Relaxed structures: MnAuCu6

One point defect at a time was put into MnAuCu6: Cu vacancy (site 1 of 2); Mn-on-Cu antisite (site 1 of 2). The perfect cell has 24 atoms. Its lattice was held, and the atoms relaxed.

MnAuCu6 (P-6m2), spin-polarized, not the ground state, relaxed in r2SCAN:
{"group": "P-6m2", "cell": {"a": 5.257, "c": 4.258}, "sites": [["Au", "1d", "1/3", "2/3", 0.5], ["Cu", "3j", 0.5062, 0.0125, 0], ["Cu", "3k", 0.3391, 0.1696, 0.5], ["Mn", "1a", 0, 0, 0]]}

MnAuCu6 (P-6m2), spin-polarized, not the ground state, relaxed in PBEsol:
{"group": "P-6m2", "cell": {"a": 5.203, "c": 4.239}, "sites": [["Au", "1d", "1/3", "2/3", 0.5], ["Cu", "3j", 0.5055, 0.011, 0], ["Cu", "3k", 0.3355, 0.1677, 0.5], ["Mn", "1a", 0, 0, 0]]}

MnAuCu6 (P-6m2), spin-polarized, not the ground state, relaxed in r2SCAN+rVV10:
{"group": "P-6m2", "cell": {"a": 5.232, "c": 4.24}, "sites": [["Au", "1d", "1/3", "2/3", 0.5], ["Cu", "3j", 0.5061, 0.0122, 0], ["Cu", "3k", 0.339, 0.1695, 0.5], ["Mn", "1a", 0, 0, 0]]}

A neutral Cu vacancy (site 1 of 2) in MnAuCu6 (P-6m2), 24-atom cell, spin-polarized, not the ground state, relaxed in r2SCAN:
23
Lattice="5.2571 0 4.258 -2.6286 4.5528 4.258 -2.6286 -4.5528 4.258" pbc="T T T"
Cu 1.355 0.749 2.163
Cu 1.308 2.219 4.243
Cu -1.335 2.288 4.216
Mn -2.591 -4.428 4.265
Cu 1.268 -2.306 4.28
Mn -0.089 -0.095 4.251
Cu 2.608 0.012 4.299
Au -2.559 -1.55 6.262
Cu 1.294 -3.78 6.394
Cu 0.035 -1.558 6.4
Cu -3.89 0.749 6.374
Cu 1.329 0.749 6.369
Cu -1.336 0.769 6.38
Cu 3.926 0.769 6.387
Cu -2.6 3.005 6.353
Au 0.009 3.03 6.387
Cu 2.644 3.028 6.405
Au 2.691 -1.562 6.512
Cu 1.168 -2.306 8.532
Mn -0.023 0.013 8.516
Cu -2.626 0.055 8.494
Cu 2.581 0.141 8.5
Cu 1.361 2.311 8.531

A neutral Cu vacancy (site 1 of 2) in MnAuCu6 (P-6m2), 24-atom cell, spin-polarized, not the ground state, relaxed in PBEsol:
23
Lattice="5.2028 0 4.2393 -2.6014 4.5058 4.2393 -2.6014 -4.5058 4.2393" pbc="T T T"
Cu 1.332 0.74 2.141
Mn -2.575 -4.405 4.248
Mn -0.074 -0.074 4.23
Cu 1.294 2.209 4.22
Cu -1.323 2.266 4.2
Cu 1.252 -2.277 4.261
Cu 2.579 0.012 4.279
Au -2.537 -1.533 6.238
Cu 1.306 0.737 6.345
Cu -2.576 2.982 6.338
Cu 1.297 -3.749 6.365
Cu 0.035 -1.525 6.365
Cu -3.865 0.732 6.353
Cu -1.308 0.751 6.353
Cu 3.899 0.753 6.359
Au 0.008 2.999 6.359
Au 2.661 -1.542 6.48
Cu 1.172 -2.278 8.492
Mn -0.022 0.013 8.479
Cu -2.605 0.055 8.457
Cu 2.559 0.124 8.465
Cu 1.335 2.281 8.497
Cu 0.015 -1.499 10.612

A neutral Cu vacancy (site 1 of 2) in MnAuCu6 (P-6m2), 24-atom cell, spin-polarized, not the ground state, relaxed in r2SCAN+rVV10:
23
Lattice="5.2323 0 4.2398 -2.6162 4.5313 4.2398 -2.6162 -4.5313 4.2398" pbc="T T T"
Cu 1.35 0.746 2.152
Mn -2.578 -4.403 4.248
Mn -0.092 -0.097 4.231
Cu 1.299 2.209 4.223
Cu -1.328 2.28 4.197
Cu 1.261 -2.295 4.263
Cu 2.594 0.01 4.283
Au -2.545 -1.543 6.23
Cu -3.871 0.745 6.349
Cu 1.322 0.745 6.341
Cu -2.587 2.989 6.327
Cu 1.29 -3.764 6.367
Cu 0.036 -1.552 6.371
Cu -1.328 0.765 6.352
Cu 3.907 0.765 6.36
Au 0.01 3.015 6.36
Cu 2.632 3.014 6.378
Au 2.68 -1.555 6.49
Cu 1.161 -2.295 8.495
Mn -0.022 0.013 8.48
Cu -2.615 0.055 8.456
Cu 2.568 0.143 8.464
Cu 1.352 2.302 8.496

A neutral Mn-on-Cu antisite (site 1 of 2) in MnAuCu6 (P-6m2), 24-atom cell, spin-polarized, not the ground state, relaxed in r2SCAN:
24
Lattice="5.2571 0 4.258 -2.6286 4.5528 4.258 -2.6286 -4.5528 4.258" pbc="T T T"
Cu 1.267 -2.278 4.244
Cu 2.625 0.068 4.248
Mn -1.292 -2.289 4.258
Cu -2.625 0.064 4.255
Mn 0.037 0.074 4.271
Cu -1.375 2.246 4.268
Cu -1.287 -3.799 6.386
Cu 1.288 -3.768 6.383
Au -2.629 -1.523 6.409
Cu 0.021 -1.517 6.394
Au 2.634 -1.515 6.365
Cu -3.933 0.741 6.38
Cu -1.35 0.769 6.391
Cu 1.355 0.774 6.397
Cu 3.939 0.761 6.387
Cu -2.61 3.014 6.388
Au 0.016 3.026 6.387
Cu 2.636 2.993 6.377
Cu -1.249 -2.286 8.514
Cu 1.261 -2.311 8.519
Cu -2.65 0.042 8.53
Mn -0.016 0.009 8.516
Cu 1.355 2.225 8.518
Mn 2.583 4.483 8.503

A neutral Mn-on-Cu antisite (site 1 of 2) in MnAuCu6 (P-6m2), 24-atom cell, spin-polarized, not the ground state, relaxed in PBEsol:
24
Lattice="5.2028 0 4.2393 -2.6014 4.5058 4.2393 -2.6014 -4.5058 4.2393" pbc="T T T"
Cu -1.295 0.748 2.12
Mn -1.292 -2.258 4.239
Cu 1.244 -2.269 4.226
Mn 0.014 0.019 4.244
Cu 2.602 0.057 4.234
Cu -1.35 2.224 4.244
Au 2.604 -1.504 6.34
Cu -1.285 -3.759 6.362
Cu 1.297 -3.747 6.361
Au -2.598 -1.503 6.378
Cu 0.015 -1.503 6.366
Cu -3.894 0.739 6.352
Cu -1.309 0.75 6.357
Cu 1.316 0.754 6.363
Cu -2.59 2.992 6.356
Au 0.009 2.999 6.359
Cu 2.606 2.989 6.355
Cu -1.254 -2.275 8.478
Cu 1.255 -2.277 8.486
Mn -0.014 0.008 8.479
Cu -2.616 0.057 8.492
Cu 2.6 0.052 8.471
Cu 1.343 2.223 8.479
Mn 2.592 4.484 8.474

A neutral Mn-on-Cu antisite (site 1 of 2) in MnAuCu6 (P-6m2), 24-atom cell, spin-polarized, not the ground state, relaxed in r2SCAN+rVV10:
24
Lattice="5.2323 0 4.2398 -2.6162 4.5313 4.2398 -2.6162 -4.5313 4.2398" pbc="T T T"
Mn -1.286 -2.278 4.24
Cu 1.262 -2.268 4.226
Cu -2.613 0.062 4.236
Cu 2.613 0.067 4.23
Cu -1.367 2.235 4.249
Mn 0.037 0.071 4.252
Au 2.621 -1.507 6.338
Cu 2.623 2.98 6.35
Cu -1.282 -3.781 6.36
Cu 1.283 -3.751 6.355
Au -2.616 -1.516 6.382
Cu 0.02 -1.51 6.367
Cu -3.915 0.738 6.352
Cu -1.342 0.765 6.364
Cu 1.347 0.77 6.37
Cu 3.92 0.757 6.36
Cu -2.599 3.001 6.36
Au 0.016 3.012 6.36
Cu -1.245 -2.275 8.478
Cu 1.256 -2.299 8.483
Cu -2.637 0.041 8.493
Mn -0.016 0.009 8.48
Cu 1.348 2.216 8.481
Mn 2.573 4.464 8.467
